Trigonal LaHfAs2 from first principles

The starting structure is a calculated one from the Alexandria database (agm001960579).

Structure relaxed by r2SCAN in our DFT code. Relaxed separately: the hybrid HSE06 (our DFT code).

Computing times, on virtual CPUs of a shared AMD EPYC server
Method | k-points | One run
r2SCAN (our DFT code) | 11×11×11 | 72 s on 1 CPU
r2SCAN+rVV10 (our DFT code) | 11×11×11 | 47 s on 1 CPU
rMS-RPBEl (VASP) | 11×11×11 | not given
HSE06 (our DFT code) | 9×9×9 | 42 s on 8 CPUs
One run is the wall time to compute the 4-atom cell from scratch, at fixed geometry with those k-points, plus any analysis of its bands, orbitals and charges, which differs between methods.

The plasma energy is the unscreened one, from the bands' slopes on the Fermi surface, which was sampled on a fine grid of its own, and not on the k-mesh. It is not the plasmon's energy, which is shifted by transitions between bands. Among metals that have been measured, Drude fits to optical data mostly come within 10% of such values for simple and noble metals. They are up to about 40% lower for transition metals and their compounds, and lower still for strongly correlated ones. The mean over directions is a root mean square. Spin-orbit coupling can matter with Hf: in tests on metals with 5d elements, it lowered the plasma energy by 5% typically and 17% at most. The resistivity is only the part that phonons cause in a perfect, ordered crystal, by the Boltzmann equation with harmonic phonons and no thermal expansion. In tests, half of 74 compounds measured 1.1 to 2 times r2SCAN's value, or 1.2 to 2.1 times PBEsol's, in part from their defects. A quarter measured more, carbides often several times as much, and a few about a third less than was computed. Spin-orbit coupling is left out, and can matter with Hf: in tests with Ta, W, Re, Ir and Pt, leaving it out put the resistivity 4 to 36% low. The mean over directions is the inverse of the mean conductivity, and is near a polycrystal's value. HSE06 tends to make a metal's bands too wide and its moments too large, so a GGA is often nearer to measurement.

data_LaHfAs2
_symmetry_space_group_name_H-M 'R-3m'
_symmetry_Int_Tables_number 166
_cell_length_a 4.041
_cell_length_b 4.041
_cell_length_c 20.308
_cell_angle_alpha 90
_cell_angle_beta 90
_cell_angle_gamma 120
loop_
_atom_site_label
_atom_site_fract_x
_atom_site_fract_y
_atom_site_fract_z
As1 0 0 0.2388
La1 0 0 0
Hf1 0 0 0.5

At 0 K, r2SCAN finds no imaginary vibration in a supercell of 256 atoms.

Formation energy (eV/atom): r2SCAN gives −1.483, HSE06 gives −1.471
Volume per atom (Å³): r2SCAN gives 23.93, HSE06 gives 23.80
Resistivity from phonons at 300 K (mean over directions), in μΩ cm: r2SCAN gives 22.2
Drude plasma energy (mean over directions), in eV: r2SCAN gives 4.45

It has no band gap in r2SCAN. It has none in HSE06 either.